YCuO3 (R-3c)

This crystal was built from LaCuO3 (R-3c) by replacing La by Y.

How was it computed?
We optimised the atoms and lattice with plane-wave r2SCAN in VASP, keeping the symmetry. For comparison we relaxed it with the machine-learned potential SevenNet-l3i5.

Computing times, on virtual CPUs of a shared Intel Xeon server
Method | k-points | One run
r2SCAN (VASP) | 7×7×7 | not given
r2SCAN (GPAW) | 7×7×7 | 2.7 min on 8 CPUs
MS-B86bl (VASP) | 7×7×7 | not given
SevenNet-l3i5 | n/a | under 1 s on 1 CPU
PBEsol+DMFT (w2dynamics) | 8×8×8 | not given
One run is the wall time to compute the 10-atom cell from scratch, at fixed geometry with those k-points, plus any analysis of its bands, orbitals and charges, which differs between methods. DMFT's k-points and times are for primitive cells, which can have fewer atoms, and one run covers its bands and all the iterations of its loop.

A machine-learned potential finds that this structure, once disturbed, distorts and gains at least 6 meV per atom. The density of states is a broadened average over interpolated bands, and can be 20% or more from the value at the Fermi level itself.

What does the calculation predict?
Method | Formation energy (eV/atom) | Volume per atom (Å³) | Density of states at E_F (states/eV per atom)
r2SCAN | −2.254 | 10.64 | 0.23
SevenNet-l3i5 | −1.957 | 10.96 | n/a

It has no band gap in r2SCAN, and the states at the Fermi level are mainly Cu d and O p. The hybrid HSE06 in the program VASP has no result, as it failed a test of convergence. Dynamical mean-field theory (PBEsol+DMFT in w2dynamics; U = 9.4 eV and J = 0.98 eV on Cu d; a static U of 8 eV on O p) describes the paramagnet at 600 K. Such results depend on U and J, and some true Mott insulators stay metals. The paramagnet is a Fermi liquid. It has a mass enhancement of 1.3 and no large unscreened d moment.

What is known of its stability?
At 0 K, SevenNet-l3i5 finds it unstable, with imaginary vibration at the zone centre (down to 84i cm⁻¹).

Where are the atoms?
Trigonal, R-3c (No. 167, hexagonal axes), with a = 5.426 Å, c = 12.522 Å
O 18e (0, 0.4134, 1/4)
Cu 6b (0, 0, 0)
Y 6a (0, 0, 1/4)